PuFe2 (P63/mmc)

PuFe2 was built from PuOs2 (P63/mmc) by replacing Os by Fe.

PBEsol: plane-wave DFT (VASP), gave the structure
HSE12s: hybrid DFT (our DFT code), at the PBEsol geometry

Computing times, on virtual CPUs of a shared Intel Xeon server
Method | k-points | One run
PBEsol (VASP) | 7×7×4 | not given
r2SCAN (our DFT code) | 7×7×4 | 2.3 min on 1 CPU
TASK (VASP) | 7×7×4 | not given
HSE12s (our DFT code) | 7×7×4 | 7.6 min on 16 CPUs
One run is the wall time to compute the 12-atom cell from scratch, at fixed geometry with those k-points, plus any analysis of its bands, orbitals and charges, which differs between methods.

The properties listed below are for a state with no moment on Fe. Spin-orbit coupling is strong in a 5f shell, and a method leaves it out unless its name or settings say otherwise. Spin-orbit coupling splits 5f bands by about 1 eV, so the gaps, masses and densities of states of a method without it are rough. Energies that count from Pu use its fcc form with parallel spins, and not the stable α phase. PBEsol: Without a Hubbard U, the 5f levels lie too near the Fermi level, and PBEsol's volumes for magnetic 5f compounds are typically 4 to 5% below the measured ones. HSE12s tends to make a metal's bands too wide and its moments too large, so a GGA is often nearer to measurement. HSE12s is a refit of the screened hybrid HSE06, with more exact exchange of half the range. The density of states is a broadened average over interpolated bands, and can be 20% or more from the value at the Fermi level itself.

Property | Method and value
Formation energy (eV/atom) | PBEsol gives −0.010
Volume per atom (Å³) | PBEsol gives 12.73
Density of states within 0.4 eV of E_F (states/eV per atom) | PBEsol gives 2.54, HSE12s gives 0.79

It has no band gap in PBEsol, and the states at the Fermi level are mainly Pu f and Fe d. It has none in HSE12s either. r2SCAN in our DFT code disagrees on the formation energy, giving 0.881 eV/atom. LDA in our DFT code disagrees on the formation energy, giving −0.139 eV/atom. The hybrid HSE06 in our DFT code has no result, as it relaxes the crystal to another structure. The machine-learned potential MACE-MPA-0 has no result, as it relaxes the crystal to another structure.

A sample of this composition has been made, with a cell that fits Fd-3m (quoted by Ellinger et al., 1968).

At 0 K, PBEsol in our DFT code finds it unstable, with imaginary vibration at the zone centre (down to 58i cm⁻¹).

The crystal is hexagonal (P63/mmc). Its primitive cell in extended XYZ format, in Å:
12
Lattice="4.2986 2.4818 0 -4.2986 2.4818 0 0 0 7.1571" pbc="T T T"
Fe 0 0 3.579
Fe 0 0 0
Fe 2.845 2.482 1.789
Fe 0.727 3.704 1.789
Fe 0.727 1.259 1.789
Fe -2.845 2.482 5.368
Fe -0.727 1.259 5.368
Fe -0.727 3.704 5.368
Pu -1.433 2.482 2.982
Pu 1.433 2.482 4.175
Pu 1.433 2.482 6.561
Pu -1.433 2.482 0.596